CaV2SiO6 (C2)

The starting structure is that of CaAl2SiO6 (C2), with Al replaced by V.

VASP relaxed the atoms and the lattice in PBE+U, with PBE PAW potentials (O, Si, Ca_pv, V_pv), a 520 eV cutoff, Gaussian smearing of 0.05 eV, U = 3.25 eV on V d and 4×4×4 k-points along the computed cell's own vectors. r2SCAN was run once at that geometry, with no U, from the same starting spins. The spins are collinear and spin–orbit coupling is left out, so no moment has an orbital part. An atom's moment is the part within a sphere round it, so the atoms' moments needn't add up to the cell's. In a test, such moments on V to Ni lay typically 0.2 to 0.4 μB from measured ordered moments. In a test, a search of spin orders like the one below ended with antiparallel spins for three in four known antiferromagnets, and with parallel ones for seven in eight ferromagnets.

Computing times, on virtual CPUs of a shared server
Method | k-points | Work | Runs | Total CPU time
PBE+U (VASP) | 4×4×4 | 1 cell of 20 atoms, relaxed | 4 | 1.8 h
r2SCAN (VASP) | 4×4×4 | 1 cell of 20 atoms, fixed geometry | 1 | 43 min
A total includes any relaxation, mostly from another method's geometry, and further runs for band edges, spin states, other properties or references, whose cells and meshes can differ.

The PBE+U formation energy is against the pure elements, each relaxed by the same method but with no U on V. It includes the fitted corrections of Wang et al. (2021) that the Materials Project uses: −0.687 eV for each O and −1.700 eV for each V. In a test on known compounds, such values lay typically 0.05 eV per atom from measured enthalpies, and over 0.18 in one case of ten. It doesn't show whether the crystal is stable against other compounds.

The crystal is monoclinic, C2 (No. 5), with a = 10.359 Å, b = 8.876 Å, c = 5.540 Å, β = 107.9°. These and the sites are of the conventional cell, and the computed one has 20 atoms.

Element | Site | Position | Spin moment in PBE+U (μB) | Spin moment in r2SCAN (μB)
O | 4c | 0.4140, 0.4004, 0.1266 | −0.04 | −0.06
O | 4c | 0.3808, 0.7276, 0.0933 | −0.04 | −0.05
O | 4c | 0.1348, 0.5092, 0.2879 | 0.00 | 0.00
O | 4c | 0.1202, 0.0855, 0.3923 | 0.00 | 0.01
O | 4c | 0.3325, 0.2741, 0.4750 | 0.00 | 0.00
O | 4c | 0.3452, 0.0193, 0.2259 | 0.01 | 0.02
Si | 4c | 0.2868, 0.0959, 0.4401 | 0.01 | 0.01
Ca | 2a | 0, 0.6778, 0 | 0.01 | 0.01
Ca | 2b | 0, 0.3216, 1/2 | 0.01 | 0.01
V | 4c | 0.2242, 0.3869, 0.0899 | 1.91 | 1.83
V | 2a | 0, 0.0856, 0 | 1.92 | 1.89
V | 2b | 0, 0.9172, 1/2 | 1.93 | 1.99

Net spin moment of the 20-atom cell: PBE+U gives 8.00 μB, r2SCAN gives 8.00 μB
Formation energy: PBE+U gives −2.946 eV/atom
Volume: PBE+U gives 12.12 Å³ per atom

In PBE+U the state given has parallel spins, and a gap at the computed k-points. Its spins started with sizes of 3 μB on V. The crystal was first relaxed from a start with parallel spins, and two other patterns of signs were then tried at that geometry. The first state is the one given. The nearest other had antiparallel spins that don't cancel, with a net moment of 4.00 μB for this cell, and lay 3 meV per atom of V above it. So small a difference leaves the true order open. The relaxation kept the symmetry of the atoms and their starting spins. Any distortions of under 0.02 Å were then averaged out.